Relaxed structures: ZnInAsSe

In ZnInAsSe, a fraction x of the Zn atoms was replaced by Mg. Every composition used one cell of 16 atoms with 4 of these sites, and the atoms and the lattice relaxed.

ZnInAsSe (R3m), relaxed in SOGGA (VASP):
{"group": "R3m", "cell": {"a": 4.158, "c": 20.209}, "sites": [["As", "3a", 0, 0, 0.881], ["In", "3a", 0, 0, 0.5026], ["Se", "3a", 0, 0, 0.3717], ["Zn", "3a", 0, 0, 0.0005]]}

MgZn3In4As4Se4 (R3m), relaxed in PBEsol (VASP):
{"group": "R3m", "cell": {"a": 8.4, "c": 20.397}, "sites": [["As", "3a", 0, 0, 0.119], ["As", "9b", 0.1671, 0.3341, 0.4538], ["In", "3a", 0, 0, 0.4976], ["In", "9b", 0.1685, 0.3369, 0.8305], ["Mg", "3a", 0, 0, 0.9935], ["Se", "3a", 0, 0, 0.6288], ["Se", "9b", 0.1729, 0.3459, 0.9607], ["Zn", "9b", 0.1669, 0.3339, 0.3345]]}

MgZn3In4As4Se4 (R3m), relaxed in r2SCAN (VASP):
{"group": "R3m", "cell": {"a": 8.429, "c": 20.485}, "sites": [["As", "3a", 0, 0, 0.1199], ["As", "9b", 0.1671, 0.3341, 0.4537], ["In", "3a", 0, 0, 0.497], ["In", "9b", 0.1682, 0.3363, 0.8303], ["Mg", "3a", 0, 0, 0.9949], ["Se", "3a", 0, 0, 0.6281], ["Se", "9b", 0.1718, 0.3437, 0.9605], ["Zn", "9b", 0.1669, 0.3338, 0.3345]]}

MgZn3In4As4Se4 (R3m), relaxed in SOGGA (VASP):
{"group": "R3m", "cell": {"a": 8.371, "c": 20.315}, "sites": [["As", "3a", 0, 0, 0.1186], ["As", "9b", 0.1671, 0.3342, 0.4538], ["In", "3a", 0, 0, 0.4977], ["In", "9b", 0.1686, 0.3371, 0.8306], ["Mg", "3a", 0, 0, 0.9929], ["Se", "3a", 0, 0, 0.6289], ["Se", "9b", 0.1734, 0.3468, 0.9608], ["Zn", "9b", 0.1671, 0.3341, 0.3344]]}

MgZnIn2As2Se2 (Pm), relaxed in HSE06 (VASP):
{"group": "Pm", "cell": {"a": 7.311, "b": 4.237, "c": 7.347, "beta": 109.6}, "sites": [["As", "1a", 0.636, 0, 0.8793], ["As", "1b", 0.6348, 0.5, 0.3776], ["In", "1a", 0.5086, 0, 0.5056], ["In", "1b", 0.5092, 0.5, 0.0004], ["Mg", "1a", 0.0108, 0, 0.0042], ["Se", "1a", 0.1194, 0, 0.3825], ["Se", "1b", 0.1225, 0.5, 0.8646], ["Zn", "1b", 0.9934, 0.5, 0.4974]]}

MgZnIn2As2Se2 (Pm), relaxed in PBEsol (VASP):
{"group": "Pm", "cell": {"a": 7.272, "b": 4.218, "c": 7.324, "beta": 109.68}, "sites": [["As", "1a", 0.6382, 0, 0.8802], ["As", "1b", 0.6356, 0.5, 0.3776], ["In", "1a", 0.5079, 0, 0.5061], ["In", "1b", 0.5084, 0.5, 0.9995], ["Mg", "1a", 0.0142, 0, 0.006], ["Se", "1a", 0.1169, 0, 0.3847], ["Se", "1b", 0.1207, 0.5, 0.8608], ["Zn", "1b", 0.9929, 0.5, 0.4967]]}

MgZnIn2As2Se2 (Pm), relaxed in r2SCAN (VASP):
{"group": "Pm", "cell": {"a": 7.3, "b": 4.232, "c": 7.34, "beta": 109.63}, "sites": [["As", "1a", 0.638, 0, 0.8802], ["As", "1b", 0.6353, 0.5, 0.3778], ["In", "1a", 0.5085, 0, 0.5063], ["In", "1b", 0.5094, 0.5, 0.0001], ["Mg", "1a", 0.0127, 0, 0.0047], ["Se", "1a", 0.1176, 0, 0.3829], ["Se", "1b", 0.1214, 0.5, 0.8629], ["Zn", "1b", 0.9918, 0.5, 0.4966]]}

MgZnIn2As2Se2 (Pm), relaxed in SOGGA (VASP):
{"group": "Pm", "cell": {"a": 7.245, "b": 4.203, "c": 7.303, "beta": 109.71}, "sites": [["As", "1a", 0.6384, 0, 0.8803], ["As", "1b", 0.6355, 0.5, 0.3775], ["In", "1a", 0.5078, 0, 0.5062], ["In", "1b", 0.5081, 0.5, 0.9995], ["Mg", "1a", 0.0149, 0, 0.0065], ["Se", "1a", 0.1167, 0, 0.3854], ["Se", "1b", 0.1205, 0.5, 0.8599], ["Zn", "1b", 0.9929, 0.5, 0.4965]]}

Mg3ZnIn4As4Se4 (R3m), relaxed in PBEsol (VASP):
{"group": "R3m", "cell": {"a": 8.489, "c": 20.719}, "sites": [["As", "3a", 0, 0, 0.6222], ["As", "9b", 0.0008, 0.5004, 0.6219], ["In", "3a", 0, 0, 0.9972], ["In", "9b", 0.0031, 0.5016, 0.9974], ["Mg", "9b", 0.0011, 0.5006, 0.4969], ["Se", "3a", 0, 0, 0.1253], ["Se", "9b", 0.0125, 0.5063, 0.1266], ["Zn", "3a", 0, 0, 0.5035]]}

Mg3ZnIn4As4Se4 (R3m), relaxed in r2SCAN (VASP):
{"group": "R3m", "cell": {"a": 8.507, "c": 20.789}, "sites": [["As", "3a", 0, 0, 0.1221], ["As", "9b", 0.0007, 0.5004, 0.122], ["In", "3a", 0, 0, 0.497], ["In", "9b", 0.003, 0.5015, 0.4972], ["Mg", "9b", 0.0006, 0.5003, 0.9973], ["Se", "3a", 0, 0, 0.6254], ["Se", "9b", 0.0104, 0.5052, 0.6265], ["Zn", "3a", 0, 0, 0.0035]]}

Mg3ZnIn4As4Se4 (R3m), relaxed in SOGGA (VASP):
{"group": "R3m", "cell": {"a": 8.463, "c": 20.646}, "sites": [["As", "3a", 0, 0, 0.1223], ["As", "9b", 0.0009, 0.5004, 0.122], ["In", "3a", 0, 0, 0.4973], ["In", "9b", 0.0031, 0.5016, 0.4974], ["Mg", "9b", 0.0014, 0.5007, 0.9968], ["Se", "3a", 0, 0, 0.6253], ["Se", "9b", 0.0133, 0.5067, 0.6266], ["Zn", "3a", 0, 0, 0.0035]]}

MgInAsSe (R3m), relaxed in HSE06 (VASP):
{"group": "R3m", "cell": {"a": 4.271, "c": 20.978}, "sites": [["As", "3a", 0, 0, 0.8768], ["In", "3a", 0, 0, 0.5028], ["Mg", "3a", 0, 0, 0.0014], ["Se", "3a", 0, 0, 0.3748]]}

MgInAsSe (R3m), relaxed in PBEsol (VASP):
{"group": "R3m", "cell": {"a": 4.263, "c": 20.931}, "sites": [["As", "3a", 0, 0, 0.123], ["In", "3a", 0, 0, 0.4975], ["Mg", "3a", 0, 0, 0.9984], ["Se", "3a", 0, 0, 0.6253]]}

MgInAsSe (R3m), relaxed in r2SCAN (VASP):
{"group": "R3m", "cell": {"a": 4.27, "c": 20.975}, "sites": [["As", "3a", 0, 0, 0.1229], ["In", "3a", 0, 0, 0.4973], ["Mg", "3a", 0, 0, 0.9985], ["Se", "3a", 0, 0, 0.6255]]}

MgInAsSe (R3m), relaxed in SOGGA (VASP):
{"group": "R3m", "cell": {"a": 4.251, "c": 20.87}, "sites": [["As", "3a", 0, 0, 0.8769], ["In", "3a", 0, 0, 0.5025], ["Mg", "3a", 0, 0, 0.0016], ["Se", "3a", 0, 0, 0.3748]]}
